Trigonal Mg6Ir2Cu from first principles

This crystal was built from Mg6Ir2Rh (P-3m1) by replacing Rh by Cu.

Method
Structure relaxed by r2SCAN in our DFT code. Relaxed separately: the hybrid HSE06 (our DFT code), PBEsol (our DFT code) and the machine-learned potential PET-OMAD-S.

Computing times, on virtual CPUs of a shared AMD EPYC server
Method | k-points | One run
r2SCAN (our DFT code) | 8×8×4 | 51 s on 1 CPU
PBEsol (our DFT code) | 8×8×4 | 25 s on 1 CPU
SCAN (VASP) | 8×8×4 | not given
HSEsol (our DFT code) | 8×8×4 | 66 s on 6 CPUs
HSE06 (our DFT code) | 8×8×4 | 67 s on 6 CPUs
PET-OMAD-S | n/a | under 1 s on 1 CPU
One run is the wall time to compute the 9-atom cell from scratch, at fixed geometry with those k-points, plus any analysis of its bands, orbitals and charges, which differs between methods.

HSE06 tends to make a metal's bands too wide and its moments too large, so a GGA is often nearer to measurement. The density of states is a broadened average over interpolated bands, and can be 20% or more from the value at the Fermi level itself.

Structure
The crystal is trigonal, P-3m1 (No. 164), with a = 4.512 Å, c = 8.396 Å. Its sites are Mg 2c (0, 0, 0.299), 2d (1/3, 2/3, 0.092), 2d (1/3, 2/3, 0.434); Cu 1a (0, 0, 0); Ir 2d (2/3, 1/3, 0.240).

Properties
Property | r2SCAN | HSE06 | PBEsol | PET-OMAD-S
Formation energy (eV/atom) | −0.254 | −0.275 | −0.192 | −0.206
Volume per atom (Å³) | 16.44 | 16.54 | 16.35 | 16.38
Bulk modulus (GPa) | n/a | n/a | 87 | 85
Density of states at E_F (states/eV per atom) | 0.40 | 0.36 | 0.42 | n/a
Shear modulus (GPa) | n/a | n/a | 29 | 33
Debye temperature from elasticity (K) | n/a | n/a | 276 | 293
Highest phonon at Γ (cm⁻¹) | n/a | 342 | 342 | 343

It has no band gap in r2SCAN. It has none in HSEsol or HSE06 either.

Stability
At 0 K, PBEsol finds an imaginary vibration in a supercell of 162 atoms, which may only come from too few k-points, though PBEsol in the program GPAW finds no imaginary vibration at the zone centre.